Relaxed structures: Ta2C

Films of Ta2C with (10-10) faces were cut to different thicknesses. Each has the bulk's composition, and bare surfaces. The in-plane lattice was held at the bulk's, and all atoms relaxed.

Ta2C (P-31m), relaxed in r2SCAN:
{"group": "P-31m", "cell": {"a": 5.405, "c": 4.906}, "sites": [["C", "1a", 0, 0, 0], ["C", "2d", "1/3", "2/3", 0.5], ["Ta", "6k", 0, 0.3379, 0.2474]]}

The (10-10) surface of Ta2C (P-31m), 7.8 Å film, relaxed in r2SCAN:
15
Lattice="4.9076 0 0 0 5.404 0 0 0 19.2044" pbc="T T F"
C 2.454 2.702 6.545
Ta 1.301 1.006 6.608
Ta 3.606 4.398 6.608
C 2.454 0 8.036
Ta 3.755 1.765 8.001
Ta 1.152 3.639 8.001
Ta 1.223 0.872 9.602
C 0 2.702 9.602
Ta 3.685 4.532 9.602
C 2.454 0 11.169
Ta 3.755 1.765 11.203
Ta 1.152 3.639 11.203
Ta 1.301 1.006 12.596
Ta 3.606 4.398 12.596
C 2.454 2.702 12.66

The (10-10) surface of Ta2C (P-31m), 7.8 Å film, relaxed in PBEsol:
15
Lattice="4.8909 0 0 0 5.3732 0 0 0 19.2044" pbc="T T F"
Ta 1.288 0.998 6.625
C 2.445 2.687 6.557
Ta 3.603 4.375 6.625
C 2.445 0 8.043
Ta 3.738 1.752 8.014
Ta 1.152 3.621 8.014
Ta 1.223 0.873 9.602
C 0 2.687 9.602
Ta 3.668 4.5 9.602
C 2.445 0 11.161
Ta 3.738 1.752 11.191
Ta 1.152 3.621 11.191
Ta 1.288 0.998 12.58
C 2.445 2.687 12.647
Ta 3.603 4.375 12.58

The (10-10) surface of Ta2C (P-31m), 12.4 Å film, relaxed in r2SCAN:
24
Lattice="4.9076 0 0 0 5.404 0 0 0 23.8578" pbc="T T F"
Ta 1.319 0.976 6.582
C 2.454 2.702 6.573
Ta 3.589 4.428 6.582
C 2.454 0 8.039
Ta 3.764 1.75 7.975
Ta 1.144 3.654 7.975
Ta 1.22 0.876 9.589
C 0 2.702 9.585
Ta 3.688 4.528 9.589
C 2.454 0 11.152
Ta 3.702 1.789 11.166
Ta 1.206 3.615 11.166
Ta 1.206 0.913 12.692
C 2.454 2.702 12.706
Ta 3.702 4.491 12.692
C 0 0 14.272
Ta 3.688 1.826 14.269
Ta 1.22 3.578 14.269
C 2.454 2.702 15.819
Ta 1.144 0.952 15.882
Ta 3.764 4.452 15.882
C 2.454 0 17.284
Ta 3.589 1.726 17.275
Ta 1.319 3.678 17.275

The (10-10) surface of Ta2C (P-31m), 12.4 Å film, relaxed in PBEsol:
24
Lattice="4.8909 0 0 0 5.3732 0 0 0 23.8578" pbc="T T F"
Ta 1.3 0.976 6.614
C 2.445 2.687 6.582
Ta 3.591 4.397 6.614
Ta 3.742 1.745 8.003
Ta 1.149 3.628 8.003
C 2.445 0 8.055
Ta 1.22 0.875 9.6
C 0 2.687 9.602
Ta 3.671 4.498 9.6
C 2.445 0 11.159
Ta 3.686 1.779 11.168
Ta 1.205 3.594 11.168
Ta 1.205 0.908 12.69
C 2.445 2.687 12.699
Ta 3.686 4.465 12.69
C 0 0 14.255
Ta 3.671 1.812 14.257
Ta 1.22 3.562 14.257
C 2.445 2.687 15.803
Ta 1.149 0.942 15.855
Ta 3.742 4.432 15.855
Ta 3.591 1.711 17.244
Ta 1.3 3.663 17.244
C 2.445 0 17.276

The (10-10) surface of Ta2C (P-31m), 17.1 Å film, relaxed in r2SCAN:
33
Lattice="4.9076 0 0 0 5.404 0 0 0 28.5111" pbc="T T F"
Ta 1.317 0.98 6.57
C 2.454 2.702 6.553
Ta 3.591 4.424 6.57
C 2.454 0 8.024
Ta 3.76 1.752 7.963
Ta 1.148 3.652 7.963
Ta 1.218 0.875 9.575
C 0 2.702 9.573
Ta 3.69 4.529 9.575
C 2.454 0 11.139
Ta 3.697 1.791 11.149
Ta 1.211 3.613 11.149
Ta 1.209 0.917 12.672
C 2.454 2.702 12.695
Ta 3.698 4.487 12.672
C 0 0 14.256
Ta 3.693 1.828 14.256
Ta 1.214 3.576 14.256
Ta 1.209 0.917 15.839
C 2.454 2.702 15.816
Ta 3.698 4.487 15.839
C 2.454 0 17.372
Ta 3.697 1.791 17.362
Ta 1.211 3.613 17.362
Ta 1.218 0.875 18.936
C 0 2.702 18.938
Ta 3.69 4.529 18.936
C 2.454 0 20.487
Ta 3.76 1.752 20.548
Ta 1.148 3.652 20.548
Ta 1.317 0.98 21.941
Ta 3.591 4.424 21.941
C 2.454 2.702 21.959

The (10-10) surface of Ta2C (P-31m), 17.1 Å film, relaxed in PBEsol:
33
Lattice="4.8909 0 0 0 5.3732 0 0 0 28.5111" pbc="T T F"
Ta 1.296 0.982 6.617
C 2.445 2.687 6.573
Ta 3.595 4.391 6.617
Ta 3.737 1.748 8.005
Ta 1.154 3.625 8.005
C 2.445 0 8.052
Ta 1.217 0.872 9.6
C 0 2.687 9.605
Ta 3.673 4.501 9.6
C 2.445 0 11.158
Ta 3.681 1.782 11.165
Ta 1.21 3.592 11.165
Ta 1.209 0.909 12.685
C 2.445 2.687 12.703
Ta 3.682 4.464 12.685
C 0 0 14.256
Ta 3.676 1.814 14.256
Ta 1.214 3.559 14.256
Ta 1.209 0.909 15.826
C 2.445 2.687 15.808
Ta 3.682 4.464 15.826
Ta 3.681 1.782 17.346
Ta 1.21 3.592 17.346
C 2.445 0 17.353
Ta 1.217 0.872 18.911
C 0 2.687 18.906
Ta 3.673 4.501 18.911
C 2.445 0 20.459
Ta 3.737 1.748 20.506
Ta 1.154 3.625 20.506
Ta 1.296 0.982 21.894
C 2.445 2.687 21.938
Ta 3.595 4.391 21.894
